Relaxed structures: V6Ga2C

The outermost plane of V on both faces of a (101) film of V6Ga2C was replaced by Nb, Ta or W. The film has 18 atoms in its cell. They relaxed, at the in-plane lattice that an earlier step gave it.

A (101) film of V6Ga2C, about 9 Å thick (on the ordered crystal's own axes), relaxed in PBEsol:
18
Lattice="5.3067 0 0 -2.2213 4.8194 0 0 0 19.9043" pbc="T T F"
Ga 5.155 0.097 6.25
V 1.253 2.595 6.286
V 2.582 0.013 6.883
V 4.155 2.469 6.883
C 2.38 1.874 7.635
V 0.668 1.275 8.602
V 2.207 3.679 8.602
V 3.489 1.163 9.117
Ga -0.414 3.663 9.091
Ga 1.772 2.263 10.814
V -2.132 4.762 10.788
V -0.85 2.247 11.302
V 0.689 4.651 11.302
C -1.022 4.052 12.269
V 0.997 1.094 13.021
V 2.509 3.457 13.021
V 0.105 3.33 13.618
Ga 3.73 1.009 13.654

A (101) film of V6Ga2C, about 9 Å thick (on the ordered crystal's own axes), with Nb for the outermost V, relaxed in PBEsol:
18
Lattice="5.3067 0 0 -2.2213 4.8194 0 0 0 20.4044" pbc="T T F"
Nb 1.288 2.573 6.378
Ga 5.165 0.091 6.479
V 2.582 0.044 7.11
V 4.126 2.456 7.11
C 2.374 1.878 7.928
V 0.641 1.278 8.839
V 2.193 3.702 8.839
Ga -0.42 3.666 9.33
V 3.483 1.167 9.386
V -2.126 4.758 11.019
Ga 1.778 2.259 11.074
V -0.836 2.223 11.566
V 0.716 4.648 11.566
C -1.016 4.048 12.476
V 0.997 1.062 13.294
V 2.538 3.469 13.294
Ga 3.72 1.016 13.926
Nb 0.069 3.353 14.027

A (101) film of V6Ga2C, about 9 Å thick (on the ordered crystal's own axes), with Ta for the outermost V, relaxed in PBEsol:
18
Lattice="5.3067 0 0 -2.2213 4.8194 0 0 0 20.4044" pbc="T T F"
Ga 5.171 0.087 6.446
Ta 1.324 2.549 6.38
V 2.592 0.054 7.101
V 4.122 2.443 7.101
C 2.38 1.874 7.948
V 0.63 1.285 8.826
V 2.182 3.709 8.826
Ga -0.426 3.67 9.327
V 3.482 1.168 9.4
V -2.124 4.757 11.005
Ga 1.783 2.256 11.077
V -0.824 2.217 11.579
V 0.727 4.64 11.579
C -1.022 4.052 12.457
V 0.987 1.053 13.304
V 2.542 3.483 13.304
Ga 3.714 1.02 13.958
Ta 0.033 3.376 14.024

A (101) film of V6Ga2C, about 9 Å thick (on the ordered crystal's own axes), with W for the outermost V, relaxed in PBEsol:
18
Lattice="5.3067 0 0 -2.2213 4.8194 0 0 0 20.4044" pbc="T T F"
Ga 5.184 0.079 6.438
W 1.283 2.576 6.476
V 2.604 0.022 7.093
V 4.156 2.445 7.093
C 2.399 1.862 7.925
V 0.652 1.271 8.841
V 2.204 3.695 8.841
Ga -0.422 3.668 9.336
V 3.501 1.156 9.367
V -2.143 4.769 11.037
Ga 1.78 2.258 11.069
V -0.847 2.231 11.564
V 0.705 4.655 11.564
C -1.041 4.064 12.48
V 0.975 1.084 13.311
V 2.508 3.48 13.311
W 0.075 3.349 13.929
Ga 3.702 1.028 13.966
